Computed properties of CoWMo2Si8 (Immm)

CoWMo2Si8 was derived from WMoSi4 (Cmmm; itself made from WSi2 by substitution) by replacing 50% of the W by Co in an ordered pattern.

Structure relaxed by PBEsol in a DFT program. Relaxed separately: the machine-learned potential MACE-MPA-0 and r2SCAN.

Computing times, on virtual CPUs of a shared Intel Xeon (Granite Rapids) server
Method | k-points | One run
PBEsol | 7×7×7 | 78 s on 1 CPU
r2SCAN | 7×7×7 | 57 s on 1 CPU
MACE-MPA-0 | n/a | under 1 s on 1 CPU
One run is the wall time to compute the 12-atom cell from scratch, at fixed geometry with those k-points, plus any analysis of its bands, orbitals and charges, which differs between methods.

A machine-learned potential finds that this structure, once disturbed, distorts and gains at least 6 meV per atom. The density of states is a broadened average over interpolated bands, and can be 20% or more from the value at the Fermi level itself. The properties listed below are for a state with no moment on Co.

The crystal is orthorhombic (Immm). Its primitive cell in extended XYZ format, in Å:
12
Lattice="-4.4953 0 0 2.2477 -3.8603 4.4814 2.2477 3.8603 4.4814" pbc="T T T"
Si 0 -2.633 4.481
Si 2.248 1.313 4.481
Si 0 2.633 4.481
Si 2.248 -1.313 4.481
Si 0 1.277 6.769
Si 0 1.277 2.194
Si 0 -1.277 6.769
Si 0 -1.277 2.194
Mo -2.248 0 2.275
Mo 2.248 0 6.688
Co 0 0 0
W 0 0 4.481

Property | PBEsol | MACE-MPA-0 | r2SCAN
Formation energy (eV/atom) | −0.424 | −0.317 | −0.251
Volume per atom (Å³) | 12.96 | 13.17 | 13.02
Bulk modulus (GPa) | 212 | 226 | n/a
Density of states within 0.4 eV of E_F (states/eV per atom) | 0.31 | n/a | 0.28
Shear modulus (GPa) | 141 | 127 | n/a

It has no band gap in PBEsol, and the states at the Fermi level are mainly Co d and Mo d.

At 0 K, PBEsol finds no imaginary vibration at the zone centre.